Computed properties of Pt4Ni4Ge3Si5 (Pm)

The starting structure is that of NiSi (Pnma), with 3/8 of the Si replaced by Ge and 1/2 of the Ni replaced by Pt in one ordered arrangement.

Method
Structure relaxed by PBEsol in the program VASP. Relaxed separately: the machine-learned potential PET-OMat-S.

Computing times, on virtual CPUs of a shared server
Method | k-points | One run
PBEsol (VASP) | 6×9×3 | 2.8 min on 12 CPUs
PET-OMat-S | n/a | 1.2 s on 1 CPU
One run is the wall time to compute the 16-atom cell from scratch, at fixed geometry with those k-points, plus any analysis of its bands, orbitals and charges, which differs between methods.

The density of states is a broadened average over interpolated bands, and can be 20% or more from the value at the Fermi level itself. The properties listed below are for a state with no moment on Ni. The k-mesh alone can make changes of about 3% in the density of states, so its trend here is hardly resolved.

Structure
The crystal is monoclinic (Pm). Its primitive cell in POSCAR format:
Pt4Ni4Ge3Si5
1.0
0 -0.0274 5.4153
3.5002 0 0
0 11.7178 0
Si Ni Ge Pt
5 4 3 4
Direct
0.8078 0.5 0.2972
0.6939 0 0.044
0.8231 0.5 0.7779
0.1832 0 0.6969
0.3138 0.5 0.9605
0.5081 0 0.3418
0.9923 0.5 0.0935
0.4847 0.5 0.6587
0.004 0.5 0.5999
0.1714 0 0.2072
0.3333 0.5 0.4611
0.6812 0 0.5562
0.5037 0.5 0.1516
0.9962 0 0.4082
0.5008 0 0.8416
0.0026 0 0.9037

Stability
At 0 K, PET-OMat-S finds no imaginary vibration in a supercell of 64 atoms.

Properties
Method | Formation energy (eV/atom) | Volume per atom (Å³) | Bulk modulus (GPa) | Density of states within 0.4 eV of E_F (states/eV per atom)
PBEsol | −0.582 | 13.88 | n/a | 0.29
PET-OMat-S | −0.495 | 14.35 | 153 | n/a

It has no band gap in PBEsol, and the states at the Fermi level are mainly Ni d and Pt d.